Relaxed structures: V3FePt12

The amount of Au in V3FePt12 was varied, by putting it in place of one Pt atom (site 2 of 5) in cells of 32 and 16 atoms. In each cell the atoms and the lattice relaxed.

V3FePt12 (P4/mmm), spin-polarized, relaxed in r2SCAN:
{"group": "P4/mmm", "cell": {"a": 3.895, "c": 15.584}, "sites": [["Fe", "1b", 0, 0, 0.5], ["Pt", "1c", 0.5, 0.5, 0], ["Pt", "1d", 0.5, 0.5, 0.5], ["Pt", "2h", 0.5, 0.5, 0.2501], ["Pt", "4i", 0, 0.5, 0.1253], ["Pt", "4i", 0, 0.5, 0.3749], ["V", "1a", 0, 0, 0], ["V", "2g", 0, 0, 0.2512]]}

V3FePt12 (P4/mmm), spin-polarized, relaxed in HSE06 (doubtful):
{"group": "P4/mmm", "cell": {"a": 3.892, "c": 15.606}, "sites": [["Fe", "1b", 0, 0, 0.5], ["Pt", "1c", 0.5, 0.5, 0], ["Pt", "1d", 0.5, 0.5, 0.5], ["Pt", "2h", 0.5, 0.5, 0.2502], ["Pt", "4i", 0, 0.5, 0.1259], ["Pt", "4i", 0, 0.5, 0.3753], ["V", "1a", 0, 0, 0], ["V", "2g", 0, 0, 0.2511]]}

Au substituting for Pt (site 2 of 5) in V3FePt12 (P4/mmm), 4.17% Au, spin-polarized, relaxed in PBEsol:
{"group": "I4/mmm", "cell": {"a": 5.475, "c": 30.991}, "sites": [["Au", "2b", 0, 0, 0.5], ["Fe", "4c", 0, 0.5, 0], ["Pt", "2a", 0, 0, 0], ["Pt", "4e", 0, 0, 0.126], ["Pt", "4e", 0, 0, 0.25], ["Pt", "4e", 0, 0, 0.3745], ["Pt", "16m", 0.2486, 0.2486, 0.0636], ["Pt", "16m", 0.25, 0.25, 0.3122], ["V", "4d", 0, 0.5, 0.25], ["V", "8g", 0, 0.5, 0.1241]]}

Au substituting for Pt (site 2 of 5) in V3FePt12 (P4/mmm), 4.17% Au, spin-polarized, relaxed in r2SCAN:
{"group": "I4/mmm", "cell": {"a": 5.513, "c": 31.252}, "sites": [["Au", "2b", 0, 0, 0.5], ["Fe", "4c", 0, 0.5, 0], ["Pt", "2a", 0, 0, 0], ["Pt", "4e", 0, 0, 0.1259], ["Pt", "4e", 0, 0, 0.25], ["Pt", "4e", 0, 0, 0.3747], ["Pt", "16m", 0.2486, 0.2486, 0.0634], ["Pt", "16m", 0.25, 0.25, 0.3123], ["V", "4d", 0, 0.5, 0.25], ["V", "8g", 0, 0.5, 0.1245]]}

Au substituting for Pt (site 2 of 5) in V3FePt12 (P4/mmm), 8.33% Au, spin-polarized, relaxed in PBEsol:
{"group": "P4/mmm", "cell": {"a": 3.879, "c": 15.499}, "sites": [["Au", "1d", 0.5, 0.5, 0.5], ["Fe", "1b", 0, 0, 0.5], ["Pt", "1c", 0.5, 0.5, 0], ["Pt", "2h", 0.5, 0.5, 0.2483], ["Pt", "4i", 0, 0.5, 0.1243], ["Pt", "4i", 0, 0.5, 0.3719], ["V", "1a", 0, 0, 0], ["V", "2g", 0, 0, 0.2507]]}

Au substituting for Pt (site 2 of 5) in V3FePt12 (P4/mmm), 8.33% Au, spin-polarized, relaxed in r2SCAN:
{"group": "P4/mmm", "cell": {"a": 3.908, "c": 15.627}, "sites": [["Au", "1d", 0.5, 0.5, 0.5], ["Fe", "1b", 0, 0, 0.5], ["Pt", "1c", 0.5, 0.5, 0], ["Pt", "2h", 0.5, 0.5, 0.2483], ["Pt", "4i", 0, 0.5, 0.1242], ["Pt", "4i", 0, 0.5, 0.3723], ["V", "1a", 0, 0, 0], ["V", "2g", 0, 0, 0.2496]]}

Au substituting for Pt (site 2 of 5) in V3FePt12 (P4/mmm), 8.33% Au, spin-polarized, relaxed in HSE06:
{"group": "P4/mmm", "cell": {"a": 3.904, "c": 15.695}, "sites": [["Au", "1d", 0.5, 0.5, 0.5], ["Fe", "1b", 0, 0, 0.5], ["Pt", "1c", 0.5, 0.5, 0], ["Pt", "2h", 0.5, 0.5, 0.247], ["Pt", "4i", 0, 0.5, 0.1241], ["Pt", "4i", 0, 0.5, 0.3704], ["V", "1a", 0, 0, 0], ["V", "2g", 0, 0, 0.2498]]}
